Computed properties of Ir3PtCoNi (Pc)

This crystal was derived from Ru3PtNi2 (P3m1; itself made from Ru by substitution) by replacing Ru by Ir, then making a 2 + 2 superlattice of Ni and Co (11-20) planes.

Our DFT code relaxed the cell in PBEsol, with our DFT code's soft PAW datasets, plane waves to 420 eV, Gaussian smearing of 0.1 eV. That geometry also served for the hybrid HSE06 (our DFT code). A copy was also relaxed with the machine-learned potential PET-OMat-S.

Computing times, on virtual CPUs of a shared AMD EPYC server
Method | k-points | One run
PBEsol (our DFT code) | 7×6×3 | 3 min on 16 CPUs
r2SCAN (VASP) | 7×6×3 | not given
HSE06 (our DFT code) | 7×6×3 | 17 min on 16 CPUs
PET-OMat-S | n/a | under 1 s on 1 CPU
One run is the wall time to compute the 24-atom cell from scratch, at fixed geometry with those k-points, plus any analysis of its bands, orbitals and charges, which differs between methods.

HSE06 tends to make a metal's bands too wide and its moments too large, so a GGA is often nearer to measurement. The spins were started parallel, and another order may lie lower.

data_Ir3PtCoNi
_symmetry_space_group_name_H-M 'Pc'
_symmetry_Int_Tables_number 7
_cell_length_a 12.771
_cell_length_b 5.369
_cell_length_c 4.649
_cell_angle_alpha 90
_cell_angle_beta 90
_cell_angle_gamma 90
loop_
_atom_site_label
_atom_site_fract_x
_atom_site_fract_y
_atom_site_fract_z
Co1 0.7417 0.1235 0.4995
Ni1 0.7433 0.6259 0.4994
Co2 0.5982 0.1239 0.167
Ni2 0.5968 0.626 0.1679
Ir1 0.9019 0.1253 0.1668
Ir2 0.9029 0.6247 0.1662
Ir3 0.2488 0.1251 0.1674
Ir4 0.2488 0.6253 0.1661
Ir5 0.0766 0.1252 0.5
Ir6 0.0768 0.3749 0.0008
Pt1 0.4325 0.1253 0.4993
Pt2 0.4317 0.6249 0.4996

Method | Formation energy (eV/atom) | Spin moment per atom (μB) | Volume per atom (Å³) | Bulk modulus (GPa)
PBEsol | 0.094 | 0.47 | 13.28 | n/a
HSE06 | n/a | 0.56 | n/a | n/a
PET-OMat-S | 0.075 | n/a | 13.75 | 264

It has no band gap in PBEsol. It has none in HSE06 either.

At 0 K, PET-OMat-S finds no imaginary vibration at the zone centre. In PBEsol it is unstable against its elements.